InSn2TaO6 (Fm-3m)

This crystal was modelled from ScPb2TaO6 (Fm-3m) by replacing Pb by Sn, then replacing Sc by In.

Structure relaxed by r2SCAN in the program VASP. Also run on that structure: the hybrid HSE06 (VASP). Relaxed separately: PBEsol (VASP).

Computing times, on virtual CPUs of a shared Intel Xeon server
Method | k-points | One run
r2SCAN (VASP) | 7×7×7 | 3.5 min on 1 CPU
PBEsol (VASP) | 7×7×7 | 75 s on 1 CPU
HSE06 (VASP) | 6×6×6 | 7.8 min on 16 CPUs
HSE06+BSE (VASP) | 6×6×6 | 16 min on 16 CPUs
One run is the wall time to compute the 10-atom cell from scratch, at fixed geometry with those k-points, plus any analysis of its bands, orbitals and charges, which differs between methods. HSE06 (VASP) takes its exact exchange from every second k-point along each axis. The time of a method with +BSE in its name includes its semilocal bands and screening, but not the run whose gap it borrows.

A machine-learned potential finds that this structure, once disturbed, distorts and gains at least 125 meV per atom. Optical values are for the mean permittivity over polarisations, from direct transitions, broadened by 0.1 eV or more, and lack excitons, local fields and phonons. They have a k-mesh of their own (10×10×10), which can leave them a few per cent off. For HSE06 they come from the transitions of r2SCAN, all moved by the difference between the direct gaps, which can jump by a few tenths of an eV where that gap changes its k-point or its bands. The onset of absorption is not the band gap. In tests on known crystals, it was typically 23% too low in PBEsol and 8% too low in r2SCAN, but 9% too high with the hybrid HSE06. In tests on transparent crystals, the index at 589 nm was typically 11% too high in PBEsol and 6% too high in r2SCAN, and 3 or 4% off with the hybrid HSE06.

The crystal is cubic (Fm-3m). Its primitive cell in extended XYZ format, in Å:
10
Lattice="0 4.0937 4.0937 4.0937 0 4.0937 4.0937 4.0937 0" pbc="T T T"
O 2.119 4.094 4.094
O 6.069 4.094 4.094
O 4.094 2.119 4.094
O 4.094 6.069 4.094
O 4.094 4.094 2.119
O 4.094 4.094 6.069
In 0 0 0
Ta 4.094 4.094 4.094
Sn 2.047 2.047 2.047
Sn 6.141 6.141 6.141

Ta has 6 O at 1.97 Å; In has 6 O at 2.12 Å.

Band gap (eV): r2SCAN gives 2.30, HSE06 gives 2.90, PBEsol gives 1.86
Formation energy (eV/atom): r2SCAN gives −1.877, PBEsol gives −1.792
Volume per atom (Å³): r2SCAN gives 13.72, PBEsol gives 13.59
Onset of strong absorption (10 per μm), in eV: r2SCAN gives 3.39, HSE06 gives 3.40, PBEsol gives 2.97
Reflectance at 589 nm (%): r2SCAN gives 23.2, HSE06 gives 20.2, PBEsol gives 27.5
Refractive index at 589 nm: r2SCAN gives 2.86, HSE06 gives 2.63, PBEsol gives 3.19

In r2SCAN the gap is direct; the valence edge is mainly O p and Sn s; the conduction edge is mainly Sn p. Excitons were added by the Bethe-Salpeter equation (HSE06+BSE, in VASP), on r2SCAN bands moved rigidly to the gap of HSE06. The equation's k-mesh and limited bands can put its refractive index 5% off, or 10% near the absorption edge. HSE06's gap is often 1 to 3 eV too narrow in a wide-gap crystal, and about 1 eV in a thin film, which puts the excitons too low by as much, and an index up to 15% too high. In HSE06+BSE, the mean refractive index at 589 nm is 2.87.

At 0 K, PBEsol finds it unstable, with imaginary vibration at the zone centre (down to 201i cm⁻¹).